Trigonal Dy2MnFe4Ge8 from first principles

The starting structure is that of Gd2Fe5Si8 (P-3m1), with Gd replaced by Dy, the Fe on one of its sites replaced by Mn, and Si replaced by Ge.

VASP relaxed the atoms and the lattice in PBE, with PBE PAW potentials (Mn_pv, Fe_pv, Ge_d, Dy_3), a 520 eV cutoff, Gaussian smearing of 0.1 eV and 8×8×2 k-points along the computed cell's own vectors. The spins are collinear and spin–orbit coupling is left out, so no moment has an orbital part. An atom's moment is the part within a sphere round it, so the atoms' moments needn't add up to the cell's. In a test, such moments on V to Ni lay typically 0.2 to 0.4 μB from measured ordered moments.

Computing times, on virtual CPUs of a shared Intel Xeon server
Method | k-points | Work | Runs | Total CPU time
PBE (VASP) | 8×8×2 | 1 cell of 15 atoms, relaxed | 6 | 3.2 h
A total includes any relaxation, mostly from another method's geometry, and further runs for band edges, spin states, other properties or references, whose cells and meshes can differ.

The 4f electrons of Dy are frozen in the core, as in Dy³⁺, so no computed moment includes theirs. By Hund's rules the free ion has 10 μB, from spin and orbit together, and a crystal's field can lower that. The PBE formation energy is against the pure elements, each relaxed by the same method, and has no fitted corrections. In a test on known compounds, such values lay typically 0.05 eV per atom from measured enthalpies, and over 0.18 in one case of ten. It doesn't show whether the crystal is stable against other compounds.

The crystal is trigonal (P-3m1). Its 15-atom cell in extended XYZ format, in Å:
15
Lattice="4.0505 0 0 -2.0253 3.5078 0 0 0 16.6999" pbc="T T T"
Mn 0 0 8.35
Fe 0 2.339 9.934
Fe 2.025 1.169 6.765
Fe 2.025 1.169 1.75
Fe 0 2.339 14.949
Ge 0 2.339 7.416
Ge 2.025 1.169 9.284
Ge 2.025 1.169 15.985
Ge 0 2.339 0.715
Ge 0 0 10.905
Ge 0 0 5.795
Ge 0 0 2.302
Ge 0 0 14.398
Dy 0 2.339 4.064
Dy 2.025 1.169 12.636

Spin moments in μB, without the 4f electrons of Dy, in the same order of atoms:
PBE: 1.67 0.38 0.38 0.00 0.00 −0.05 −0.05 0.00 0.00 −0.03 −0.03 0.00 0.00 −0.01 −0.01

Net spin moment of the 15-atom cell, without the 4f electrons of Dy: PBE gives 2.26 μB
Formation energy: PBE gives −0.240 eV/atom
Volume: PBE gives 15.82 Å³ per atom

In PBE the state given has parallel spins, and no gap or one of under 0.1 eV. Its spins started with sizes of 4 μB on Mn and 3 μB on Fe. The crystal was first relaxed from a start with parallel spins, and two other patterns of signs were then tried at that geometry. Both ended with much the same moments as the first. An order that wasn't tried may lie lower. The relaxation kept the symmetry of the atoms and their starting spins. Any distortions of under 0.02 Å were then averaged out.